Relaxed structures from a DFT study of Ge on Al's site in AlAs (F-43m)

They can include metastable forms and reference structures, such as a clean host or a free molecule. Learned potentials proposed many of the starting structures, and made any amorphous part.

A periodic cell (Al26As27Ge, charge +1), relaxed in r2SCAN:
54
Lattice="-8.5181 0 8.5181 0 8.5181 8.5181 -8.5181 8.5181 0" pbc="T T T"
Al -2.851 2.851 0.035
Al -5.666 5.657 0.043
Al -5.668 2.819 2.849
Al -2.838 5.654 2.849
Al -0.018 2.85 2.869
Al -8.473 5.657 2.854
Al -11.354 8.535 2.857
Al -5.653 8.47 2.865
As -4.254 4.236 4.265
As -7.088 7.085 4.28
As -9.923 9.925 4.277
Al -8.481 2.85 5.666
Al -11.343 5.682 5.692
Al -5.667 5.654 5.682
Al -0.03 5.657 5.678
Al -14.181 8.534 5.681
Al -8.507 8.507 5.696
Al -2.855 8.47 5.663
Al -11.356 11.34 5.683
Al -5.679 11.347 5.696
As -7.093 4.257 7.111
As -9.925 7.091 7.111
As -4.264 7.084 7.104
As -12.762 9.924 7.113
As -7.089 9.925 7.107
As -9.933 12.748 7.104
Ge -8.519 0.024 8.519
Al -5.651 2.85 8.502
Al -8.507 5.681 8.529
Al -2.839 5.658 8.491
Al -11.341 8.506 8.528
Al -5.678 8.505 8.525
Al -8.512 11.334 8.524
As -9.925 4.257 9.943
As -12.758 7.085 9.946
As -7.087 7.09 9.948
As -9.929 9.924 9.945
As -4.256 9.921 9.94
As -7.091 12.747 9.945
As -9.924 15.602 9.943
As -15.588 9.942 9.968
As -12.76 12.779 9.957
Al -8.512 8.505 11.356
Al -11.339 11.346 11.356
Al -14.186 14.2 11.368
As -9.934 7.084 12.769
As -12.772 9.945 12.782
As -7.095 9.921 12.778
As -15.598 12.779 12.794
As -9.938 12.779 12.777
As -12.765 15.61 12.79
As -9.957 9.945 15.597
As -12.776 12.78 15.616
As -15.615 15.603 15.628

A periodic cell (Al26As27Ge, charge -1), relaxed in r2SCAN:
54
Lattice="-8.5181 0 8.5181 0 8.5181 8.5181 -8.5181 8.5181 0" pbc="T T T"
Ge -7.725 7.702 0.789
As -4.282 4.291 4.235
As -9.965 9.953 4.244
As -7.116 7.12 4.263
Al -2.86 2.866 5.657
Al -5.695 5.702 5.682
Al -8.538 8.532 5.672
As -7.128 4.263 7.064
As -9.959 7.104 7.078
As -4.253 7.134 7.073
As -12.791 9.954 7.072
As -7.109 9.954 7.083
As -9.951 12.797 7.086
Al -5.697 2.861 8.484
Al -8.535 5.674 8.502
Al -2.87 5.69 8.504
Al -11.365 8.532 8.499
Al -5.681 8.527 8.507
Al -8.53 11.365 8.507
As -9.971 4.261 9.909
As -12.774 7.119 9.921
As -7.12 7.112 9.918
As -9.953 9.954 9.929
As -4.266 9.976 9.904
As -12.792 12.774 9.924
As -7.113 12.782 9.923
As -15.579 10.014 9.972
As -10.034 15.571 10.007
Al -8.551 2.858 11.337
Al -11.353 5.702 11.342
Al -5.704 5.677 11.334
Al -2.89 8.542 11.345
Al -5.698 11.361 11.339
Al -14.179 8.548 11.376
Al -8.529 8.528 11.357
Al -11.371 11.367 11.372
Al -8.542 14.182 11.376
As -9.962 7.134 12.784
As -12.75 9.932 12.804
As -7.133 9.976 12.771
As -15.631 12.772 12.763
As -9.933 12.755 12.802
As -12.802 15.621 12.752
Al -5.689 8.544 14.146
Al -8.533 5.689 14.167
Al -14.182 11.365 14.184
Al -11.378 14.18 14.176
Al -11.269 8.62 14.286
Al -8.615 11.281 14.273
As -15.544 15.571 15.518
As -12.751 12.753 15.621
As -9.774 9.796 15.781
Al -11.281 11.28 16.94
Al -14.176 14.18 17.012

A periodic cell (Al26As27Ge, atomic moments summing to 0.5 μB), relaxed in r2SCAN:
54
Lattice="-8.5181 0 8.5181 0 8.5181 8.5181 -8.5181 8.5181 0" pbc="T T T"
Al -2.822 2.823 0.03
Al -5.673 2.845 2.837
Al -2.834 5.672 2.845
Al -5.67 8.496 2.839
Al -8.528 11.349 2.845
Al -8.519 5.664 2.855
Al -11.376 8.511 2.873
As -4.249 4.253 4.267
As -7.095 7.091 4.261
As -9.935 9.931 4.269
Al -8.48 2.823 5.688
Al -5.667 5.677 5.681
Al -14.155 8.509 5.651
Al -8.512 8.512 5.685
Al -2.82 8.491 5.691
Al -5.665 11.335 5.684
Al -11.338 11.36 5.691
As -7.086 4.263 7.103
As -9.93 7.085 7.099
As -4.25 7.09 7.111
As -12.761 9.931 7.092
As -7.09 9.927 7.108
As -9.922 12.788 7.109
Al -8.507 5.678 8.524
Al -11.347 8.511 8.516
Al -5.669 8.512 8.531
Al -14.182 11.351 8.501
Al -8.507 11.356 8.523
Al -11.364 14.181 8.534
Ge -8.492 16.976 8.534
As -9.927 4.262 9.944
As -12.767 7.086 9.933
As -7.084 7.086 9.948
As -9.923 9.926 9.938
As -12.772 12.749 9.944
As -7.091 12.788 9.935
As -4.253 9.931 9.953
As -15.589 9.969 9.955
As -10.001 15.591 10.005
Al -8.503 8.511 11.362
Al -11.345 11.337 11.363
Al -14.185 14.176 11.362
As -9.921 7.085 12.779
As -12.761 9.912 12.785
As -7.075 9.93 12.774
As -15.602 12.746 12.774
As -9.92 12.744 12.791
As -12.763 15.584 12.781
Al -17.014 14.177 14.182
Al -11.343 14.173 14.2
As -15.539 15.588 15.546
As -9.928 9.948 15.618
As -12.752 12.743 15.622
Al -14.17 14.178 17.024

A periodic cell (Al26As27Ge, charge -1), relaxed in r2SCAN:
54
Lattice="-8.5181 0 8.5181 0 8.5181 8.5181 -8.5181 8.5181 0" pbc="T T T"
Al -2.84 2.819 0.021
Ge -8.444 8.336 0.127
Al -0.053 2.88 2.838
As -7.173 7.154 4.236
As -4.321 4.335 4.257
As -10.011 9.995 4.26
Al -8.552 2.818 5.735
Al -2.884 2.915 5.683
Al -5.749 5.747 5.675
Al -2.84 8.54 5.734
Al -8.584 8.568 5.672
Al -5.716 11.375 5.689
As -7.141 4.305 7.098
As -9.995 7.141 7.097
As -4.315 7.135 7.116
As -12.827 10.001 7.075
As -7.166 9.984 7.111
As -9.987 12.874 7.099
Al -5.728 2.882 8.523
Al -8.565 5.72 8.516
Al -11.417 8.574 8.504
Al -5.736 8.559 8.53
Al -8.577 11.432 8.517
Al -2.926 5.711 8.571
As -9.988 4.311 9.941
As -12.844 7.153 9.917
As -9.979 9.981 9.93
As -7.168 12.886 9.921
As -7.145 7.129 9.951
As -4.333 9.994 9.953
As -15.625 10.074 9.979
As -12.831 12.781 9.953
As -10.191 15.604 10.095
Al -11.415 5.74 11.344
Al -5.75 11.447 11.337
Al -5.729 5.689 11.37
Al -14.247 8.582 11.356
Al -8.557 8.564 11.363
Al -2.963 8.557 11.41
Al -11.403 11.375 11.378
Al -8.639 14.235 11.382
As -9.976 7.136 12.774
As -12.794 9.943 12.815
As -7.13 9.999 12.762
As -15.664 12.777 12.78
As -9.973 12.76 12.826
As -12.826 15.618 12.783
Al -5.676 8.56 14.13
Al -8.519 5.719 14.165
Al -11.407 14.206 14.202
As -15.507 15.606 15.423
As -12.784 12.759 15.635
As -9.908 9.904 15.703
Al -14.221 14.235 16.972

A periodic cell (Al63As64Ge, charge +1), relaxed in r2SCAN:
128
Lattice="-11.3574 0 11.3574 0 11.3574 11.3574 -11.3574 11.3574 0" pbc="T T T"
Al -2.854 2.855 0.029
Al -5.681 5.68 0.007
Al -8.507 8.505 0.031
Al -2.85 0.031 2.849
Al -5.686 2.844 2.844
Al -8.513 5.671 2.845
Al -2.847 5.684 2.845
Al -5.675 8.51 2.846
Al -0.031 2.854 2.852
Al -11.326 8.506 2.853
Al -8.503 11.326 2.856
As -4.261 4.258 4.259
As -7.098 7.095 4.26
As -9.938 9.939 4.271
As -12.776 12.778 4.27
Al -5.68 0.007 5.679
Al -8.514 2.844 5.672
Al -2.845 2.844 5.685
Al -11.351 5.68 5.678
Al -5.68 5.675 5.679
Al -0.008 5.681 5.679
Al -14.196 8.523 5.681
Al -8.512 8.51 5.684
Al -2.848 8.511 5.672
Al -5.68 11.35 5.678
Al -11.357 11.358 5.693
Al -8.521 14.199 5.684
As -7.099 4.258 7.098
As -9.938 7.102 7.1
As -4.261 7.096 7.097
As -12.778 9.938 7.101
As -7.101 9.939 7.1
As -15.615 12.778 7.101
As -9.936 12.78 7.101
As -12.777 15.615 7.101
Al -8.51 0.031 8.508
Al -5.674 2.844 8.514
Al -11.329 2.855 8.503
Al -14.197 5.686 8.518
Al -8.513 5.684 8.512
Al -2.846 5.671 8.513
Al -17.035 8.523 8.52
Al -11.356 8.521 8.52
Al -5.685 8.511 8.511
Al -0.034 8.507 8.505
Al -2.857 11.327 8.501
Al -14.195 11.359 8.521
Al -8.521 11.355 8.52
Al -11.36 14.194 8.521
Al -5.686 14.199 8.519
Al -8.522 17.035 8.52
As -9.939 4.272 9.938
As -12.78 7.104 9.936
As -7.101 7.102 9.937
As -15.615 9.938 9.937
As -9.939 9.94 9.938
As -4.272 9.94 9.936
As -18.447 12.778 9.94
As -12.777 12.777 9.939
As -7.102 12.781 9.935
As -15.615 15.615 9.94
As -9.937 15.615 9.936
As -12.778 18.447 9.938
Al -8.507 2.854 11.328
Al -2.853 8.507 11.325
Ge -11.36 0.009 11.356
Al -11.358 5.694 11.357
Al -5.679 5.68 11.351
Al -14.196 8.521 11.36
Al -8.521 8.521 11.355
Al -17.023 11.358 11.358
Al -11.358 11.357 11.357
Al -5.694 11.358 11.356
Al -14.195 14.194 11.356
Al -8.522 14.194 11.359
Al -11.359 17.022 11.357
As -12.778 4.272 12.776
As -15.616 7.102 12.777
As -9.937 7.104 12.778
As -18.446 9.939 12.778
As -12.778 9.94 12.776
As -7.102 9.938 12.778
As -21.291 12.779 12.783
As -15.615 12.78 12.779
As -9.94 12.777 12.776
As -4.271 12.778 12.775
As -18.461 15.616 12.78
As -12.78 15.615 12.778
As -7.102 15.615 12.775
As -9.939 18.446 12.777
As -15.612 18.464 12.779
As -12.774 21.296 12.774
Al -8.519 5.686 14.196
Al -11.361 8.521 14.194
Al -5.681 8.523 14.195
Al -14.196 11.355 14.194
Al -8.522 11.359 14.194
Al -17.032 14.198 14.195
Al -11.357 14.194 14.193
Al -14.195 17.035 14.194
As -12.779 7.102 15.614
As -15.617 9.939 15.614
As -9.938 9.938 15.613
As -18.46 12.786 15.613
As -12.781 12.78 15.613
As -7.102 12.778 15.614
As -21.293 15.616 15.613
As -15.618 15.622 15.616
As -9.94 15.615 15.613
As -18.456 18.461 15.617
As -12.781 18.463 15.611
As -15.611 21.298 15.611
Al -8.521 8.523 17.034
Al -11.36 11.358 17.021
Al -14.197 14.198 17.03
Al -17.037 17.04 17.036
As -12.78 9.94 18.443
As -9.941 12.778 18.444
As -15.615 12.785 18.458
As -18.457 15.623 18.455
As -12.782 15.616 18.458
As -21.295 18.464 18.461
As -15.618 18.461 18.455
As -18.463 21.298 18.462
As -12.785 12.782 21.288
As -15.614 15.616 21.291
As -18.462 18.463 21.292
As -21.299 21.296 21.298

A periodic cell (Al63As64Ge, atomic moments summing to 0.5 μB), relaxed in r2SCAN:
128
Lattice="-11.3574 0 11.3574 0 11.3574 11.3574 -11.3574 11.3574 0" pbc="T T T"
Al -2.843 2.842 0.017
Al -5.687 2.847 2.843
Al -0.013 2.849 2.848
Al -8.52 5.688 2.836
Al -2.843 5.685 2.842
Al -8.511 11.35 2.845
Al -2.868 0.002 2.866
Al -11.364 8.504 2.859
As -4.261 4.264 4.26
As -7.098 7.105 4.258
As -9.944 9.943 4.26
As -12.787 12.783 4.262
Al -8.515 2.846 5.67
Al -2.844 2.847 5.686
Al -5.68 5.683 5.679
Al -8.52 8.52 5.677
Al -11.365 11.361 5.68
Al -5.676 11.351 5.68
Al -8.52 14.191 5.679
Al -11.357 17.029 5.676
As -7.099 4.263 7.097
As -9.94 7.102 7.096
As -4.26 7.106 7.097
As -12.782 9.937 7.096
As -7.102 9.94 7.099
As -15.619 12.78 7.095
As -9.942 12.777 7.101
As -12.778 15.622 7.102
Al -8.49 0.002 8.488
Al -11.338 2.843 8.513
Al -5.671 2.846 8.513
Al -14.19 5.67 8.524
Al -8.514 5.687 8.513
Al -2.84 5.685 8.518
Al -11.359 8.52 8.517
Al -5.682 8.519 8.518
Al -2.842 11.343 8.516
Al -14.2 11.359 8.514
Al -8.521 11.357 8.52
Al -11.359 14.199 8.519
Al -5.679 14.189 8.522
As -9.932 4.268 9.933
As -12.775 7.1 9.939
As -7.097 7.1 9.94
As -15.618 9.936 9.931
As -9.939 9.938 9.939
As -4.264 9.938 9.942
As -18.451 12.782 9.927
As -12.779 12.777 9.936
As -7.102 12.776 9.942
As -15.613 15.622 9.937
As -9.938 15.62 9.936
As -12.776 18.466 9.939
Al -8.508 2.849 11.343
Al -19.854 8.503 11.349
Al -17.032 11.361 11.348
Al -11.356 5.679 11.357
Al -14.198 8.52 11.355
Al -8.517 8.519 11.359
Al -2.862 8.504 11.362
Al -11.358 11.359 11.357
Al -5.682 11.358 11.364
Al -14.196 14.198 11.355
Al -8.521 14.199 11.359
Al -17.038 17.029 11.358
Al -11.36 17.037 11.355
Al -5.673 17.027 11.357
Ge -11.349 22.686 11.362
As -12.78 4.266 12.781
As -15.619 7.101 12.774
As -9.938 7.1 12.777
As -18.454 9.943 12.768
As -12.775 9.937 12.775
As -7.097 9.936 12.783
As -21.266 12.823 12.804
As -15.614 12.777 12.773
As -9.936 12.777 12.778
As -4.266 12.781 12.787
As -18.454 15.613 12.777
As -12.778 15.619 12.777
As -7.103 15.623 12.777
As -15.626 18.443 12.781
As -9.943 18.466 12.77
As -12.848 21.254 12.842
Al -8.522 5.67 14.192
Al -17.038 8.52 14.192
Al -11.356 8.519 14.197
Al -14.195 11.356 14.194
Al -8.515 11.358 14.2
Al -17.034 14.192 14.193
Al -11.356 14.198 14.194
Al -14.202 17.029 14.201
Al -17.035 19.87 14.202
As -12.775 7.1 15.617
As -15.616 9.938 15.613
As -9.932 9.934 15.617
As -18.451 12.777 15.619
As -12.774 12.775 15.612
As -7.095 12.779 15.619
As -21.294 15.613 15.617
As -15.618 15.608 15.621
As -9.937 15.622 15.61
As -18.46 18.447 15.612
As -12.782 18.441 15.627
As -15.627 21.29 15.628
Al -14.196 8.52 17.034
Al -11.35 11.359 17.031
Al -14.192 14.19 17.036
Al -17.036 17.033 17.035
Al -11.356 17.028 17.041
Al -19.87 19.869 17.037
Al -14.201 19.87 17.037
Al -17.035 22.71 17.037
As -9.928 12.78 18.448
As -21.291 18.441 18.446
As -18.443 21.29 18.444
As -12.771 9.94 18.451
As -15.614 12.775 18.458
As -18.451 15.607 18.452
As -12.776 15.609 18.458
As -15.61 18.444 18.459
Al -11.353 8.503 19.852
Al -19.87 17.027 19.869
Al -17.034 19.869 19.868
As -21.227 21.253 21.222
As -12.797 12.809 21.274
As -15.612 15.608 21.294
As -18.444 18.44 21.289

A periodic cell (Al26As27Ge, charge +1), relaxed in HSE06:
54
Lattice="-8.5181 0 8.5181 0 8.5181 8.5181 -8.5181 8.5181 0" pbc="T T T"
Al -2.849 2.845 0.033
Al -5.666 5.659 0.04
Al -2.835 5.656 2.849
Al -5.668 2.822 2.85
Al -8.476 5.659 2.854
Al -11.356 8.533 2.857
Al -5.657 8.474 2.862
Al -8.534 11.362 2.864
As -4.251 4.242 4.267
As -7.087 7.087 4.277
As -9.924 9.926 4.274
Al -8.484 2.845 5.668
Al -11.346 5.678 5.69
Al -5.668 5.655 5.685
Al -0.025 5.659 5.679
Al -14.181 8.532 5.679
Al -8.507 8.505 5.695
Al -2.849 8.475 5.669
Al -11.352 11.34 5.685
Al -5.678 11.346 5.693
As -7.093 4.254 7.11
As -9.928 7.091 7.109
As -4.259 7.087 7.103
As -12.764 9.926 7.112
As -7.089 9.928 7.107
As -9.931 12.757 7.106
Al -8.508 5.676 8.528
Al -2.838 5.659 8.495
Ge -17.03 8.524 8.525
Al -11.342 8.505 8.529
Al -5.676 8.504 8.524
Al -8.511 11.336 8.525
Al -14.173 11.361 8.504
As -9.927 4.254 9.943
As -12.761 7.087 9.948
As -7.089 7.091 9.946
As -9.93 9.928 9.946
As -4.256 9.926 9.941
As -7.09 12.755 9.946
As -9.921 15.612 9.939
As -15.601 9.933 9.955
As -12.764 12.778 9.952
Al -8.512 8.504 11.358
Al -11.343 11.346 11.358
Al -14.189 14.195 11.365
As -9.935 7.088 12.776
As -12.771 9.941 12.783
As -7.095 9.925 12.778
As -15.603 12.778 12.791
As -9.936 12.779 12.778
As -12.768 15.611 12.786
As -9.94 9.936 15.612
As -12.776 12.779 15.618
As -15.618 15.613 15.631

A periodic cell (Al26As27Ge, charge -1), relaxed in HSE06:
54
Lattice="-8.5181 0 8.5181 0 8.5181 8.5181 -8.5181 8.5181 0" pbc="T T T"
Ge -7.722 7.696 0.793
Al -0.038 2.859 2.82
As -4.277 4.283 4.24
As -9.961 9.948 4.248
As -7.12 7.125 4.252
Al -2.854 2.861 5.663
Al -5.696 5.704 5.67
Al -8.534 8.528 5.676
As -7.126 4.265 7.06
As -9.956 7.101 7.081
As -4.256 7.132 7.071
As -12.787 9.949 7.076
As -7.105 9.952 7.084
As -9.946 12.795 7.091
Al -5.696 2.861 8.479
Al -8.531 5.672 8.505
Al -2.87 5.69 8.501
Al -11.361 8.528 8.503
Al -5.681 8.525 8.509
Al -8.527 11.361 8.51
As -9.975 4.265 9.91
As -12.785 7.123 9.917
As -7.118 7.11 9.92
As -9.953 9.953 9.932
As -4.27 9.979 9.905
As -12.796 12.778 9.92
As -7.119 12.794 9.917
As -15.59 10.012 9.962
As -10.031 15.578 10.004
Al -11.365 5.704 11.341
Al -5.703 5.678 11.334
Al -2.892 8.548 11.346
Al -5.701 11.373 11.335
Al -8.527 8.526 11.357
Al -14.179 8.557 11.375
Al -11.374 11.371 11.367
Al -8.55 14.179 11.38
As -12.805 15.625 12.748
As -9.964 7.131 12.781
As -12.745 9.938 12.809
As -7.131 9.98 12.767
As -9.941 12.749 12.81
As -15.634 12.775 12.759
Al -5.688 8.549 14.144
Al -8.535 5.689 14.168
Al -14.187 11.369 14.182
Al -11.381 14.188 14.173
Al -11.264 8.623 14.291
Al -8.617 11.276 14.278
As -15.547 15.577 15.521
As -12.742 12.747 15.613
As -9.75 9.774 15.805
Al -11.277 11.275 16.939
Al -14.173 14.176 17.004

A periodic cell (Al26As27Ge, net moment 1 μB), relaxed in HSE06:
54
Lattice="-8.5181 0 8.5181 0 8.5181 8.5181 -8.5181 8.5181 0" pbc="T T T"
Al -2.822 2.821 0.029
Al -5.686 2.853 2.835
Al -2.837 5.685 2.848
Al -8.527 11.35 2.846
Al -8.525 5.663 2.864
Al -11.378 8.51 2.869
Al -5.666 8.497 2.85
As -4.249 4.255 4.259
As -7.104 7.099 4.268
As -9.945 9.94 4.268
Al -8.481 2.822 5.697
Al -11.349 5.662 5.686
Al -5.666 5.679 5.675
Al -14.167 8.512 5.659
Al -8.521 8.52 5.686
Al -2.827 8.487 5.693
Al -5.668 11.341 5.688
Al -11.341 11.369 5.696
As -7.085 4.274 7.104
As -9.932 7.091 7.099
As -4.261 7.093 7.117
As -12.764 9.936 7.093
As -7.094 9.934 7.107
As -9.92 12.799 7.113
Al -5.67 2.832 8.504
Al -14.17 5.665 8.508
Al -8.514 5.677 8.527
Al -11.345 8.516 8.515
Al -5.674 8.519 8.534
Al -8.512 11.355 8.523
Al -11.371 14.181 8.539
Ge -8.488 16.973 8.541
As -12.768 7.099 9.931
As -7.084 7.088 9.945
As -9.928 9.933 9.943
As -12.783 12.753 9.947
As -7.102 12.799 9.93
As -9.936 4.266 9.952
As -4.259 9.941 9.958
As -15.589 9.964 9.961
As -10.004 15.587 10.009
Al -8.501 8.513 11.357
Al -11.348 11.343 11.366
Al -14.188 14.182 11.368
As -9.919 7.097 12.779
As -12.761 9.922 12.791
As -7.081 9.935 12.775
As -9.924 12.747 12.804
As -15.606 12.752 12.776
As -12.769 15.6 12.787
Al -17.014 14.184 14.183
As -15.541 15.587 15.548
As -9.926 9.936 15.625
As -12.752 12.748 15.626

A periodic cell (Al26As27Ge, charge +1), relaxed in DD-RSH-CAM:
54
Lattice="-8.5181 0 8.5181 0 8.5181 8.5181 -8.5181 8.5181 0" pbc="T T T"
Al -2.848 2.845 0.032
Al -5.666 5.659 0.039
Al -2.835 5.655 2.849
Al -5.668 2.821 2.85
Al -8.476 5.659 2.854
Al -11.356 8.532 2.857
Al -5.657 8.474 2.861
Al -8.533 11.362 2.864
As -4.251 4.242 4.267
As -7.087 7.087 4.277
As -9.924 9.926 4.274
Al -8.484 2.845 5.669
Al -11.346 5.678 5.69
Al -5.668 5.655 5.685
Al -0.024 5.659 5.679
Al -14.181 8.532 5.679
Al -8.506 8.505 5.695
Al -2.849 8.476 5.669
Al -11.352 11.34 5.685
Al -5.678 11.346 5.693
As -7.093 4.254 7.11
As -9.928 7.091 7.109
As -4.259 7.088 7.103
As -12.764 9.926 7.112
As -7.088 9.929 7.107
As -9.931 12.757 7.106
Al -8.508 5.676 8.528
Al -2.838 5.659 8.496
Ge -17.03 8.524 8.525
Al -11.342 8.504 8.529
Al -5.676 8.504 8.524
Al -8.511 11.336 8.525
Al -14.173 11.361 8.504
As -9.926 4.254 9.942
As -12.761 7.088 9.948
As -7.089 7.091 9.946
As -9.93 9.928 9.946
As -4.256 9.926 9.941
As -7.09 12.755 9.946
As -9.922 15.612 9.94
As -15.601 9.934 9.955
As -12.764 12.778 9.952
Al -8.512 8.503 11.358
Al -11.343 11.346 11.358
Al -14.189 14.195 11.365
As -9.935 7.088 12.776
As -12.771 9.942 12.783
As -7.095 9.925 12.778
As -15.603 12.778 12.791
As -9.936 12.779 12.778
As -12.768 15.611 12.786
As -9.94 9.937 15.612
As -12.776 12.779 15.618
As -15.617 15.612 15.63

A periodic cell (Al26As27Ge, charge -1), relaxed in DD-RSH-CAM:
54
Lattice="-8.5181 0 8.5181 0 8.5181 8.5181 -8.5181 8.5181 0" pbc="T T T"
Ge -7.724 7.698 0.791
Al -0.04 2.859 2.82
As -4.278 4.283 4.24
As -9.96 9.948 4.249
As -7.121 7.126 4.251
Al -2.854 2.861 5.663
Al -5.696 5.705 5.669
Al -8.534 8.528 5.677
As -7.127 4.265 7.058
As -9.956 7.101 7.081
As -4.256 7.133 7.07
As -12.786 9.949 7.076
As -7.104 9.953 7.084
As -9.946 12.794 7.091
Al -5.697 2.861 8.477
Al -8.531 5.672 8.505
Al -2.87 5.69 8.5
Al -11.36 8.528 8.503
Al -5.681 8.525 8.509
Al -8.526 11.36 8.51
As -9.976 4.265 9.91
As -12.786 7.124 9.916
As -7.118 7.11 9.919
As -9.953 9.953 9.933
As -4.27 9.98 9.904
As -12.796 12.777 9.919
As -7.119 12.795 9.917
As -15.591 10.012 9.961
As -10.031 15.579 10.004
Al -11.366 5.704 11.34
Al -5.703 5.678 11.334
Al -2.892 8.549 11.346
Al -5.702 11.373 11.334
Al -8.527 8.526 11.357
Al -14.18 8.556 11.375
Al -11.374 11.371 11.368
Al -8.55 14.179 11.379
As -12.806 15.626 12.748
As -9.966 7.133 12.782
As -12.744 9.936 12.81
As -7.132 9.982 12.767
As -9.94 12.748 12.811
As -15.635 12.775 12.76
Al -5.688 8.551 14.143
Al -8.536 5.689 14.168
Al -14.186 11.369 14.182
Al -11.381 14.187 14.173
Al -11.262 8.624 14.293
Al -8.618 11.273 14.28
As -15.547 15.578 15.521
As -12.741 12.746 15.615
As -9.743 9.767 15.813
Al -11.274 11.272 16.938
Al -14.173 14.176 17.004

A periodic cell (Al26As27Ge, net moment 1 μB), relaxed in DD-RSH-CAM:
54
Lattice="-8.5181 0 8.5181 0 8.5181 8.5181 -8.5181 8.5181 0" pbc="T T T"
Al -2.821 2.82 0.03
Al -5.686 2.853 2.835
Al -2.838 5.684 2.848
Al -8.529 11.349 2.846
Al -8.524 5.664 2.863
Al -11.379 8.51 2.87
Al -5.667 8.496 2.85
As -4.249 4.254 4.26
As -7.104 7.099 4.268
As -9.946 9.94 4.268
Al -8.48 2.821 5.698
Al -5.666 5.678 5.675
Al -14.166 8.512 5.658
Al -8.521 8.52 5.686
Al -2.827 8.486 5.694
Al -5.668 11.341 5.688
Al -11.341 11.369 5.696
As -7.085 4.275 7.104
As -9.932 7.091 7.099
As -4.261 7.093 7.117
As -12.764 9.936 7.093
As -7.094 9.934 7.107
As -9.92 12.8 7.113
Al -5.671 2.831 8.503
Al -14.171 5.666 8.508
Al -8.514 5.678 8.527
Al -11.345 8.516 8.515
Al -5.674 8.519 8.535
Al -8.512 11.355 8.523
Al -11.371 14.181 8.539
Ge -8.486 16.97 8.542
As -12.768 7.099 9.931
As -7.084 7.088 9.945
As -9.928 9.933 9.943
As -12.783 12.753 9.946
As -7.102 12.8 9.929
As -9.936 4.267 9.952
As -4.259 9.942 9.958
As -15.591 9.963 9.959
As -10.003 15.591 10.008
Al -8.5 8.512 11.357
Al -11.347 11.343 11.366
Al -14.188 14.182 11.368
As -9.919 7.097 12.778
As -12.761 9.922 12.791
As -7.081 9.935 12.774
As -9.923 12.747 12.804
As -15.607 12.752 12.776
As -12.769 15.601 12.787
Al -17.014 14.184 14.183
Al -11.35 14.179 14.203
As -15.541 15.591 15.548
As -9.924 9.933 15.627
As -12.752 12.748 15.627
